B4N3P (Pm)

This crystal was modelled from Al4N3P (Pm; itself made from AlN by substitution) by replacing Al by B.

Structure relaxed by r2SCAN in the program VASP. Also run on that structure: the hybrid HSE06 (VASP).

Computing times, on virtual CPUs of a shared Intel Xeon server
Method | k-points | One run
r2SCAN (VASP) | 5×8×5 | not given
rSCAN (GPAW) | 5×8×5 | 2.4 min on 2 CPUs
TASK (VASP) | 5×8×5 | not given
r2SCANh (VASP) | 3×5×3 | not given
HSE06 (VASP) | 3×5×3 | not given
One run is the wall time to compute the 8-atom cell from scratch, at fixed geometry with those k-points, plus any analysis of its bands, orbitals and charges, which differs between methods.

The formation energy's elemental references include orthorhombic P. A mobility here is the drift mobility that phonons alone allow, with no impurities, defects or alloy disorder; a Hall mobility can be 0.6 to 2 times that. It is from the Boltzmann equation at the r2SCAN geometry, with bands fitted to a separate HSE06 run and spin–orbit coupling added. The phonons and couplings are PBEsol's, as the program for them takes no meta-GGA. The phonons are adjusted to match the speeds of sound and zone-centre vibrations of r2SCAN (VASP), and PBEsol's permittivity is lowered by a rule tuned to measured ones. In tests with r2SCAN the mobility was 0.7 to 1.2 times the highest measured one for the purest crystals (Si, Ge, GaAs and InP). Across 33 crystals this ratio was typically 1.3, as it was with PBEsol, and between 0.8 and 5 in four cases out of five. A change of under about 10% can be numerical.

The crystal is monoclinic (Pm). Its primitive cell in extended XYZ format, in Å:
8
Lattice="4.5402 0 -0.0055 0 2.7152 0 -0.0065 0 4.7566" pbc="T T T"
N 3.956 1.358 1.625
N 3.979 0 3.9
N 1.736 1.358 3.161
B 2.382 1.358 1.759
B 4.376 0 0.802
B 2.339 0 3.809
B 0.029 1.358 3.158
P 1.698 0 0.787

Property | r2SCAN | HSE06
Band gap (eV) | 1.30 | 1.93
Formation energy (eV/atom) | −0.640 | n/a
Volume per atom (Å³) | 7.33 | n/a
Electron mobility at 300 K (mean over directions), in cm²/(V s) | 659 | n/a

In r2SCAN the gap is indirect; the valence edge is mainly B p and P p; the conduction edge is mainly B p and N p. PBEsol in the program Quantum ESPRESSO disagrees on the band gap, giving 0.75 eV.

At 0 K, r2SCAN finds no imaginary vibration at the zone centre.